Crystal record: Ag9In2Sn (P2/m)

The starting structure is that of Ag3In (Pm-3m), with 1/3 of the In replaced by Sn in one ordered arrangement.

Method
We optimised the atoms and lattice with plane-wave PBEsol, keeping the symmetry. For comparison we relaxed it with the machine-learned potential MACE-MPA-0 and r2SCAN.

Computing times, on virtual CPUs of a shared Intel Xeon (Granite Rapids) server
Method | k-points | One run
PBEsol | 6×8×4 | 3.1 min on 2 CPUs
r2SCAN | 6×8×4 | 2 min on 2 CPUs
MACE-MPA-0 | n/a | under 1 s on 1 CPU
One run is the wall time to compute the 12-atom cell from scratch, at fixed geometry with those k-points, plus any analysis of its bands, orbitals and charges, which differs between methods.

The relaxed crystal lies within 0.1 Å of the higher symmetry Cmmm. In a test of crystals so near a higher symmetry, about one in twenty had stopped over 1 meV per atom short of its minimum. The density of states is a broadened average over interpolated bands, and can be 20% or more from the value at the Fermi level itself.

Properties
Method | Formation energy (eV/atom) | Volume per atom (Å³) | Bulk modulus (GPa) | Density of states within 0.4 eV of E_F (states/eV per atom)
PBEsol | −0.049 | 17.87 | n/a | 0.29
MACE-MPA-0 | −0.035 | 19.18 | 69 | n/a
r2SCAN | −0.012 | 18.51 | n/a | 0.29

It has no band gap in PBEsol.

Stability
At 0 K, MACE-MPA-0 finds no imaginary vibration in a supercell of 48 atoms.

Structure
The crystal is monoclinic (P2/m). Its primitive cell in extended XYZ format, in Å:
12
Lattice="5.8565 0.0131 0 0 0 4.184 -2.9478 -8.7591 0" pbc="T T T"
Ag 4.382 -1.465 2.092
Ag -0.001 -2.92 0
Ag -1.474 -4.38 2.092
Ag 1.454 -4.373 2.092
Ag 2.91 -5.826 0
Ag 1.428 -7.279 2.092
Ag -1.473 -7.281 2.092
Ag 2.928 0.007 0
Ag 1.481 -1.467 2.092
In 2.926 -2.926 0
In -0.017 -5.82 0
Sn 0 0 0